Hf6Mo2WPd3 (Cmmm)

This crystal was built from Hf2MoPd (P4/mmm) by replacing 33.3% of the Mo by W in an ordered pattern.

The DFT code relaxed the cell in r2SCAN, with the DFT code's soft PAW datasets, plane waves to 500 eV, Gaussian smearing of 0.1 eV. A copy was also relaxed with the hybrid HSE06, PBEsol and the machine-learned potential SevenNet-l3i5.

Computing times, on virtual CPUs of a shared AMD EPYC server
Method | k-points | One run
r2SCAN | 7×5×7 | 2.4 min on 1 CPU
PBEsol | 7×5×7 | 1.9 min on 1 CPU
r2SCAN+SOC | 7×5×7 | 3.1 min on 6 CPUs
HSE06 | 7×5×7 | 3.1 min on 16 CPUs
SevenNet-l3i5 | n/a | under 1 s on 1 CPU
One run is the wall time to compute the 12-atom cell from scratch, at fixed geometry with those k-points, plus any analysis of its bands, orbitals and charges, which differs between methods.

HSE06 tends to make a metal's bands too wide and its moments too large, so a GGA is often nearer to measurement. The density of states is a broadened average over interpolated bands, and can be 20% or more from the value at the Fermi level itself.

Property | Method and value
Formation energy (eV/atom) | r2SCAN gives −0.422, HSE06 gives −0.449, PBEsol gives −0.422, SevenNet-l3i5 gives −0.474
Volume per atom (Å³) | r2SCAN gives 18.10, HSE06 gives 18.20, PBEsol gives 17.68, SevenNet-l3i5 gives 18.35
Bulk modulus (GPa) | PBEsol gives 171, SevenNet-l3i5 gives 154
Density of states within 0.4 eV of E_F (states/eV per atom) | r2SCAN gives 0.65, HSE06 gives 0.52, PBEsol gives 0.68
Shear modulus (GPa) | PBEsol gives 64, SevenNet-l3i5 gives 28
Debye temperature from elasticity (K) | PBEsol gives 276, SevenNet-l3i5 gives 185

It has no band gap in r2SCAN. It has none in HSE06 either.

At 0 K, r2SCAN finds no imaginary vibration at the zone centre.

The crystal is orthorhombic (Cmmm). Its primitive cell in fractional coordinates:
a, b, c = 4.697, 6.556, 7.433 Å; α, β, γ = 90°, 108.42°, 90°
W 0.5 0 0
Mo 0.8339 0 0.6678
Mo 0.1661 0 0.3322
Pd 0.5 0.5 0
Pd 0.8334 0.5 0.6668
Pd 0.1666 0.5 0.3332
Hf 0 0.7576 0
Hf 0.3329 0.7584 0.6658
Hf 0.6671 0.7584 0.3342
Hf 0 0.2424 0
Hf 0.3329 0.2416 0.6658
Hf 0.6671 0.2416 0.3342